Tb10CoCd3 (P63/mmc)

The starting structure is that of Y10RuCd3 (P63/mmc), with Y replaced by Tb, and Ru replaced by Co.

VASP relaxed the atoms and the lattice in PBE, with PBE PAW potentials (Co, Cd, Tb_3), a 520 eV cutoff, Gaussian smearing of 0.1 eV and 3×3×3 k-points along the computed cell's own vectors. The spins are collinear and spin–orbit coupling is left out, so no moment has an orbital part. An atom's moment is the part within a sphere round it, so the atoms' moments needn't add up to the cell's.

Computing times, on virtual CPUs of a shared server
Method | k-points | Work | Runs | Total CPU time
PBE (VASP) | 3×3×3 | 1 cell of 28 atoms, relaxed | 3 | 2.8 h
A total includes any relaxation, mostly from another method's geometry, and further runs for band edges, spin states, other properties or references, whose cells and meshes can differ.

The 4f electrons of Tb are frozen in the core, as in Tb³⁺, so no computed moment includes theirs. By Hund's rules the free ion has 9 μB, from spin and orbit together, and a crystal's field can lower that. The PBE formation energy is against the pure elements, each relaxed by the same method, and has no fitted corrections. In a test on known compounds, such values lay typically 0.05 eV per atom from measured enthalpies, and over 0.18 in one case of ten. It doesn't show whether the crystal is stable against other compounds.

Property | Method and value
Net spin moment of the 28-atom cell, without the 4f electrons of Tb | PBE gives 0.00 μB
Formation energy | PBE gives −0.212 eV/atom
Volume | PBE gives 28.10 Å³ per atom

In PBE the state given has no atom with a moment of 0.1 μB or more, and no gap or one of under 0.1 eV. Its spins started with sizes of 2.5 μB on Co. The crystal was first relaxed from a start with parallel spins, and one other pattern of signs was then tried at that geometry. That ended with much the same moments as the first. An order that wasn't tried may lie lower. The relaxation kept the symmetry of the atoms and their starting spins. Any distortions of under 0.02 Å were then averaged out.

The crystal is hexagonal (P63/mmc). Its 28-atom cell in extended XYZ format, in Å:
28
Lattice="9.6399 0 0 -4.8199 8.3484 0 0 0 9.7754" pbc="T T T"
Co 4.82 2.783 7.332
Co 0 5.566 2.444
Cd 0 1.924 7.332
Cd 3.153 7.386 7.332
Cd -3.153 7.386 7.332
Cd 4.82 6.424 2.444
Cd 1.667 0.962 2.444
Cd 7.973 0.962 2.444
Tb 0 0 0
Tb 0 0 4.888
Tb 4.82 4.82 9.145
Tb 3.056 1.764 9.145
Tb 6.584 1.764 9.145
Tb 0 3.528 0.631
Tb 1.764 6.584 0.631
Tb -1.764 6.584 0.631
Tb 0 3.528 4.257
Tb 1.764 6.584 4.257
Tb -1.764 6.584 4.257
Tb 4.82 4.82 5.518
Tb 3.056 1.764 5.518
Tb 6.584 1.764 5.518
Tb 0 7.624 7.332
Tb -1.782 4.537 7.332
Tb 1.782 4.537 7.332
Tb 4.82 0.725 2.444
Tb 6.602 3.812 2.444
Tb 3.038 3.812 2.444

Spin moments in μB, without the 4f electrons of Tb, in the same order of atoms:
PBE: 0.00 0.00 0.00 0.00 0.00 0.00 0.00 0.00 0.00 0.00 0.00 0.00 0.00 0.00 0.00 0.00 0.00 0.00 0.00 0.00 0.00 0.00 0.00 0.00 0.00 0.00 0.00 0.00